Relaxed structures: Fe2PtNi3

Biaxial strain was applied to Fe2PtNi3 in the (001) plane. Positive strain is tensile. The atoms and the rest of the lattice relaxed, so that the only stress is the imposed one.

Fe2PtNi3 (P4/mmm), -0.8% biaxial strain in the (001) plane, spin-polarized, relaxed in PBEsol (VASP):
{"group": "P4/mmm", "cell": {"a": 2.544, "c": 10.677}, "sites": [["Fe", "2g", 0, 0, 0.1599], ["Ni", "1c", 0.5, 0.5, 0], ["Ni", "2h", 0.5, 0.5, 0.3198], ["Pt", "1b", 0, 0, 0.5]]}

Fe2PtNi3 (P4/mmm), -1.6% biaxial strain in the (001) plane, spin-polarized, relaxed in PBEsol (VASP):
{"group": "P4/mmm", "cell": {"a": 2.523, "c": 10.772}, "sites": [["Fe", "2g", 0, 0, 0.1598], ["Ni", "1c", 0.5, 0.5, 0], ["Ni", "2h", 0.5, 0.5, 0.3198], ["Pt", "1b", 0, 0, 0.5]]}

Fe2PtNi3 (P4/mmm), -2.4% biaxial strain in the (001) plane, spin-polarized, relaxed in PBEsol (VASP):
{"group": "P4/mmm", "cell": {"a": 2.503, "c": 10.864}, "sites": [["Fe", "2g", 0, 0, 0.1598], ["Ni", "1c", 0.5, 0.5, 0], ["Ni", "2h", 0.5, 0.5, 0.3198], ["Pt", "1b", 0, 0, 0.5]]}

Fe2PtNi3 (P4/mmm), -2.4% biaxial strain in the (001) plane, other dimensions held, spin-polarized, relaxed in PBEsol (VASP):
{"group": "P4/mmm", "cell": {"a": 2.503, "c": 10.577}, "sites": [["Fe", "2g", 0, 0, 0.1596], ["Ni", "1c", 0.5, 0.5, 0], ["Ni", "2h", 0.5, 0.5, 0.3191], ["Pt", "1b", 0, 0, 0.5]]}
